Relaxed structures: RuCu2Al6

In RuCu2Al6 at 3 GPa, every Ru atom was replaced by Co or Rh. Each began in the structure of RuCu2Al6, and the atoms and the lattice relaxed at 3 GPa within its symmetry.

RuCu2Al6 (I4/mmm), at 3 GPa, relaxed in LDA (VASP):
{"group": "I4/mmm", "cell": {"a": 3.996, "c": 17.272}, "sites": [["Al", "4d", 0, 0.5, 0.25], ["Al", "8g", 0, 0.5, 0.0843], ["Cu", "4e", 0, 0, 0.1698], ["Ru", "2b", 0, 0, 0.5]]}

CoCu2Al6 (I4/mmm), at 3 GPa, relaxed in LDA (VASP):
{"group": "I4/mmm", "cell": {"a": 3.945, "c": 16.941}, "sites": [["Al", "4d", 0, 0.5, 0.25], ["Al", "8g", 0, 0.5, 0.0797], ["Co", "2b", 0, 0, 0.5], ["Cu", "4e", 0, 0, 0.1669]]}

RhCu2Al6 (I4/mmm), at 3 GPa, relaxed in LDA (VASP):
{"group": "I4/mmm", "cell": {"a": 4.008, "c": 17.075}, "sites": [["Al", "4d", 0, 0.5, 0.25], ["Al", "8g", 0, 0.5, 0.0851], ["Cu", "4e", 0, 0, 0.1689], ["Rh", "2b", 0, 0, 0.5]]}
